Monoclinic PtNiAl3 from first principles

The starting structure is that of Pt2Al3 (P-3m1), with 1/2 of the Pt replaced by Ni in one ordered arrangement.

VASP relaxed the cell in r2SCAN, with PBE PAW potentials (Al, Ni, Pt), a 450 eV cutoff, Gaussian smearing of 0.1 eV. A copy was also relaxed with the machine-learned potential PET-OMat-S.

Computing times, on virtual CPUs of a shared Intel Xeon server
Method | k-points | One run
r2SCAN (VASP) | 6×7×4 | not given
r2SCAN (GPAW) | 6×7×4 | 2.9 min on 8 CPUs
LAK (VASP) | 6×7×4 | not given
HSE06 (VASP) | 6×8×4 | not given
PET-OMat-S | n/a | under 1 s on 1 CPU
One run is the wall time to compute the 10-atom cell from scratch, at fixed geometry with those k-points, plus any analysis of its bands, orbitals and charges, which differs between methods. HSE06 (VASP) takes its exact exchange from every second k-point along each axis.

The properties listed below are for a state with no moment on Ni. The density of states is a broadened average over interpolated bands, and can be 20% or more from the value at the Fermi level itself.

data_PtNiAl3
_symmetry_space_group_name_H-M 'P21/m'
_symmetry_Int_Tables_number 11
_cell_length_a 5.052
_cell_length_b 4.116
_cell_length_c 7.106
_cell_angle_alpha 90
_cell_angle_beta 90.08
_cell_angle_gamma 90
loop_
_atom_site_label
_atom_site_fract_x
_atom_site_fract_y
_atom_site_fract_z
Al1 0.0025 0.25 0.2629
Al2 0.3523 0.25 0.5725
Al3 0.3514 0.75 0.0936
Ni1 0.1501 0.75 0.4184
Pt1 0.1623 0.25 0.9119

Method | Formation energy (eV/atom) | Volume per atom (Å³) | Bulk modulus (GPa) | Density of states within 0.4 eV of E_F (states/eV per atom)
r2SCAN | −0.855 | 14.78 | n/a | 0.21
PET-OMat-S | −0.783 | 15.14 | 140 | n/a

It has no band gap in r2SCAN. It has none in HSE06 either. The force field EAM has no result, as it relaxes the crystal to another structure.

At 0 K, PET-OMat-S finds no imaginary vibration in a supercell of 40 atoms.